Relaxed structures: Al3N2P

Films of Al3N2P with (100) faces were cut to different thicknesses. Each has the bulk's composition, and bare surfaces. Indices refer to the conventional cell of the ordered crystal (Imm2). The in-plane lattice was held at the bulk's, and all atoms relaxed.

The (100) surface of Al3N2P (Imm2), 5.0 Å film, relaxed in PBE (VASP):
18
Lattice="10.1447 0 0 0 4.7169 0 0 0 16.3437" pbc="T T F"
P 5.072 1.157 6.039
N 1.733 1.305 6.624
N 8.411 1.305 6.624
Al 0 1.857 6.694
Al 3.225 2.34 6.744
Al 6.919 2.34 6.744
Al 1.93 0.198 8.172
Al 8.214 0.198 8.172
N 3.395 3.63 8.172
N 6.749 3.63 8.172
P 0 3.665 8.172
Al 5.072 4.628 8.172
Al 3.225 2.34 9.6
Al 6.919 2.34 9.6
N 1.733 1.305 9.72
N 8.411 1.305 9.72
Al 0 1.857 9.65
P 5.072 1.157 10.305

The (100) surface of Al3N2P (Imm2), 6.7 Å film, relaxed in PBE (VASP):
24
Lattice="10.1447 0 0 0 4.7169 0 0 0 18.0155" pbc="T T F"
P 5.072 1.204 5.888
N 1.719 1.293 6.734
N 8.426 1.293 6.734
Al 0 1.855 6.832
Al 3.231 2.284 6.788
Al 6.914 2.284 6.788
Al 5.072 4.515 7.887
N 3.36 3.614 8.115
N 6.785 3.614 8.115
Al 1.923 0.181 8.208
Al 8.221 0.181 8.208
P 0 3.626 8.275
P 5.072 1.267 9.74
Al 3.149 2.539 9.808
Al 6.996 2.539 9.808
N 1.712 1.255 9.9
N 8.432 1.255 9.9
Al 0 2.157 10.128
Al 5.072 4.214 11.184
Al 1.841 4.643 11.227
Al 8.303 4.643 11.227
N 3.354 3.652 11.281
N 6.791 3.652 11.281
P 0 3.562 12.127

The (100) surface of Al3N2P (Imm2), 8.4 Å film, relaxed in PBE (VASP):
30
Lattice="10.1447 0 0 0 4.7169 0 0 0 19.6872" pbc="T T F"
P 5.072 1.196 5.952
N 1.736 1.273 6.713
N 8.409 1.273 6.713
Al 0 1.807 6.73
Al 3.231 2.284 6.829
Al 6.913 2.284 6.829
Al 5.072 4.528 7.968
P 0 3.625 8.104
Al 1.935 0.171 8.21
Al 8.21 0.171 8.21
N 3.374 3.605 8.186
N 6.77 3.605 8.186
N 1.784 1.228 9.844
P 5.072 1.211 9.844
N 8.361 1.228 9.844
Al 0 2.034 9.844
Al 3.19 2.576 9.844
Al 6.955 2.576 9.844
Al 1.935 0.171 11.477
Al 8.21 0.171 11.477
N 3.374 3.605 11.501
N 6.77 3.605 11.501
P 0 3.625 11.583
Al 5.072 4.528 11.72
Al 3.231 2.284 12.858
Al 6.913 2.284 12.858
N 1.736 1.273 12.974
N 8.409 1.273 12.974
Al 0 1.807 12.957
P 5.072 1.196 13.736

The (100) surface of Al3N2P (Imm2), 10.0 Å film, relaxed in PBE (VASP):
36
Lattice="10.1447 0 0 0 4.7169 0 0 0 21.359" pbc="T T F"
P 5.072 1.21 5.899
N 1.736 1.264 6.755
N 8.409 1.264 6.755
Al 0 1.797 6.761
Al 3.237 2.268 6.836
Al 6.907 2.268 6.836
Al 5.072 4.515 7.907
P 0 3.616 8.128
Al 1.936 0.158 8.242
Al 8.208 0.158 8.242
N 3.373 3.597 8.183
N 6.771 3.597 8.183
P 5.072 1.224 9.748
N 1.766 1.227 9.893
N 8.379 1.227 9.893
Al 0 2.041 9.877
Al 3.163 2.564 9.851
Al 6.981 2.564 9.851
Al 1.909 0.205 11.508
Al 8.236 0.205 11.508
N 3.307 3.585 11.466
N 6.838 3.585 11.466
Al 5.072 4.399 11.482
P 0 3.582 11.611
Al 3.136 2.516 13.117
Al 7.009 2.516 13.117
N 1.699 1.238 13.176
N 8.446 1.238 13.176
P 5.072 1.258 13.231
Al 0 2.157 13.452
Al 1.835 4.626 14.523
Al 8.31 4.626 14.523
N 3.336 3.623 14.604
N 6.808 3.623 14.604
Al 5.072 4.156 14.598
P 0 3.568 15.46
